Relaxed structures: Ta4SeS11

In Ta4SeS11, a fraction x of the Ta atoms was replaced by Nb. Every composition used one cell of 16 atoms with 4 of these sites, and the atoms and the lattice relaxed.

Ta3NbSeS11 (Pm), relaxed in rev-vdW-DF2 (VASP):
{"group": "Pm", "cell": {"a": 9.441, "b": 3.376, "c": 9.849, "beta": 106.02}, "sites": [["Nb", "1b", 0.0416, 0.5, 0.3279], ["S", "1a", 0.087, 0, 0.1582], ["S", "1a", 0.2069, 0, 0.8701], ["S", "1a", 0.2481, 0, 0.3684], ["S", "1a", 0.4127, 0, 0.6304], ["S", "1a", 0.5735, 0, 0.9133], ["S", "1a", 0.8787, 0, 0.402], ["S", "1b", 0.1208, 0.5, 0.6002], ["S", "1b", 0.4306, 0.5, 0.0872], ["S", "1b", 0.5796, 0.5, 0.3668], ["S", "1b", 0.7969, 0.5, 0.13], ["S", "1b", 0.928, 0.5, 0.8498], ["Se", "1b", 0.7338, 0.5, 0.6201], ["Ta", "1a", 0.6269, 0, 0.1944], ["Ta", "1a", 0.9579, 0, 0.6763], ["Ta", "1b", 0.377, 0.5, 0.8051]]}

Ta2Nb2SeS11 (Pm), relaxed in rev-vdW-DF2 (VASP):
{"group": "Pm", "cell": {"a": 9.46, "b": 3.383, "c": 9.813, "beta": 106.46}, "sites": [["Nb", "1a", 0.6275, 0, 0.1925], ["Nb", "1a", 0.9569, 0, 0.6762], ["S", "1a", 0.0795, 0, 0.156], ["S", "1a", 0.2071, 0, 0.8727], ["S", "1a", 0.2542, 0, 0.3846], ["S", "1a", 0.4109, 0, 0.6272], ["S", "1a", 0.5715, 0, 0.9084], ["S", "1a", 0.8814, 0, 0.4001], ["S", "1b", 0.1201, 0.5, 0.6015], ["S", "1b", 0.4302, 0.5, 0.0844], ["S", "1b", 0.5807, 0.5, 0.3651], ["S", "1b", 0.7984, 0.5, 0.1288], ["S", "1b", 0.9275, 0.5, 0.8501], ["Se", "1b", 0.7335, 0.5, 0.6207], ["Ta", "1b", 0.0471, 0.5, 0.3278], ["Ta", "1b", 0.3734, 0.5, 0.8041]]}

TaNb3SeS11 (Pm), relaxed in rev-vdW-DF2 (VASP):
{"group": "Pm", "cell": {"a": 9.454, "b": 3.371, "c": 9.851, "beta": 106.17}, "sites": [["Nb", "1a", 0.6272, 0, 0.1947], ["Nb", "1b", 0.0414, 0.5, 0.3278], ["Nb", "1b", 0.3769, 0.5, 0.8053], ["S", "1a", 0.0872, 0, 0.1582], ["S", "1a", 0.2059, 0, 0.8708], ["S", "1a", 0.2481, 0, 0.3679], ["S", "1a", 0.414, 0, 0.6316], ["S", "1a", 0.5741, 0, 0.9147], ["S", "1a", 0.8789, 0, 0.4018], ["S", "1b", 0.1208, 0.5, 0.6004], ["S", "1b", 0.4301, 0.5, 0.0863], ["S", "1b", 0.5785, 0.5, 0.3663], ["S", "1b", 0.7977, 0.5, 0.1291], ["S", "1b", 0.9281, 0.5, 0.8497], ["Se", "1b", 0.7334, 0.5, 0.6193], ["Ta", "1a", 0.9579, 0, 0.6761]]}

Nb4SeS11 (Pm), relaxed in rev-vdW-DF2 (VASP):
{"group": "Pm", "cell": {"a": 9.446, "b": 3.367, "c": 9.841, "beta": 105.98}, "sites": [["Nb", "1a", 0.6265, 0, 0.1948], ["Nb", "1a", 0.9583, 0, 0.6757], ["Nb", "1b", 0.0412, 0.5, 0.3275], ["Nb", "1b", 0.3771, 0.5, 0.8051], ["S", "1a", 0.0876, 0, 0.1575], ["S", "1a", 0.2059, 0, 0.8711], ["S", "1a", 0.2479, 0, 0.3661], ["S", "1a", 0.4145, 0, 0.6311], ["S", "1a", 0.5741, 0, 0.9146], ["S", "1a", 0.8785, 0, 0.4016], ["S", "1b", 0.1221, 0.5, 0.5999], ["S", "1b", 0.4296, 0.5, 0.0861], ["S", "1b", 0.579, 0.5, 0.3667], ["S", "1b", 0.7977, 0.5, 0.1291], ["S", "1b", 0.9259, 0.5, 0.8494], ["Se", "1b", 0.7342, 0.5, 0.6235]]}
